Hexagonal Hf2N2Te from first principles

Hf2N2Te was modelled from Hf2N2S (P63/mmc) by replacing S by Te.

The geometry is from r2SCAN (our DFT code, 500 eV cutoff) under symmetry constraints. Values from PBEsol (VASP) and the machine-learned potential PET-OMAD-S follow a separate relaxation.

Computing times, on virtual CPUs of a shared AMD EPYC server
Method | k-points | One run
r2SCAN (our DFT code) | 11×11×3 | 50 s on 1 CPU
PBEsol (VASP) | 11×11×3 | not given
r2SCAN+rVV10 (VASP) | 11×11×3 | not given
TASK (VASP) | 11×11×3 | not given
HISS (our DFT code) | 6×6×2 | 60 s on 2 CPUs
HSE06 (our DFT code) | 10×10×3 | 37 s on 8 CPUs
PET-OMAD-S | n/a | under 1 s on 1 CPU
One run is the wall time to compute the 10-atom cell from scratch, at fixed geometry with those k-points, plus any analysis of its bands, orbitals and charges, which differs between methods.

The density of states is a broadened average over interpolated bands, and can be 20% or more from the value at the Fermi level itself.

Property | r2SCAN | PBEsol | PET-OMAD-S
Formation energy (eV/atom) | −1.633 | −1.585 | −1.575
Volume per atom (Å³) | 16.32 | 15.89 | 15.99
Bulk modulus (GPa) | n/a | 154 | 146
Density of states at E_F (states/eV per atom) | 0.07 | 0.10 | n/a
Shear modulus (GPa) | n/a | 70 | 67
Debye temperature from elasticity (K) | n/a | 337 | 330
Highest phonon at Γ (cm⁻¹) | n/a | 582 | 566

It has no band gap in r2SCAN, and the states at the Fermi level are mainly Hf d and Te p. It has none in HSE06 either.

At 0 K, PBEsol finds no imaginary vibration at the zone centre.

data_Hf2N2Te
_symmetry_space_group_name_H-M 'P63/mmc'
_symmetry_Int_Tables_number 194
_cell_length_a 3.67
_cell_length_b 3.67
_cell_length_c 13.99
_cell_angle_alpha 90
_cell_angle_beta 90
_cell_angle_gamma 120
loop_
_atom_site_label
_atom_site_fract_x
_atom_site_fract_y
_atom_site_fract_z
N1 0.6667 0.3333 0.0626
Te1 0 0 0.25
Hf1 0.3333 0.6667 0.0909